Relaxed structures: CuInSnO4

In CuInSnO4, every Cu atom was replaced by Li, Ag or Hg. Each began in the structure of CuInSnO4, and the atoms and the lattice relaxed within its symmetry.

CuInSnO4 (Pmc21), unstable to distortion according to a learned potential, relaxed in PBEsol (VASP):
{"group": "Pmc2_1", "cell": {"a": 3.195, "b": 9.703, "c": 5.369}, "sites": [["Cu", "2b", 0.5, 0.4535, 0.0338], ["In", "2b", 0.5, 0.0762, 0.9429], ["O", "2a", 0, 0.0543, 0.6622], ["O", "2a", 0, 0.4408, 0.3037], ["O", "2b", 0.5, 0.1708, 0.2976], ["O", "2b", 0.5, 0.284, 0.76], ["Sn", "2a", 0, 0.263, 0.4998]]}

LiInSnO4 (Pmc21), unstable to distortion according to a learned potential, relaxed in PBEsol (VASP):
{"group": "Pmc2_1", "cell": {"a": 3.218, "b": 9.491, "c": 5.362}, "sites": [["In", "2b", 0.5, 0.0752, 0.9409], ["Li", "2b", 0.5, 0.4475, 0.0192], ["O", "2a", 0, 0.056, 0.6649], ["O", "2a", 0, 0.4386, 0.3132], ["O", "2b", 0.5, 0.1623, 0.3001], ["O", "2b", 0.5, 0.2839, 0.7597], ["Sn", "2a", 0, 0.2652, 0.5019]]}

AgInSnO4 (Pmc21), relaxed in PBEsol (VASP):
{"group": "Pmc2_1", "cell": {"a": 3.256, "b": 10.139, "c": 5.507}, "sites": [["Ag", "2b", 0.5, 0.4492, 0.0379], ["In", "2b", 0.5, 0.0686, 0.9359], ["O", "2a", 0, 0.0454, 0.6494], ["O", "2a", 0, 0.4165, 0.3405], ["O", "2b", 0.5, 0.1564, 0.2916], ["O", "2b", 0.5, 0.2581, 0.7476], ["Sn", "2a", 0, 0.2414, 0.4971]]}

HgInSnO4 (Pmc21), unstable to distortion according to a learned potential, relaxed in SCAN (VASP):
{"group": "Pmc2_1", "cell": {"a": 3.26, "b": 10.866, "c": 5.458}, "sites": [["Hg", "2b", 0.5, 0.4405, 0.0155], ["In", "2b", 0.5, 0.066, 0.9407], ["O", "2a", 0, 0.0463, 0.6609], ["O", "2a", 0, 0.3871, 0.3372], ["O", "2b", 0.5, 0.1447, 0.2977], ["O", "2b", 0.5, 0.2447, 0.7489], ["Sn", "2a", 0, 0.226, 0.4991]]}
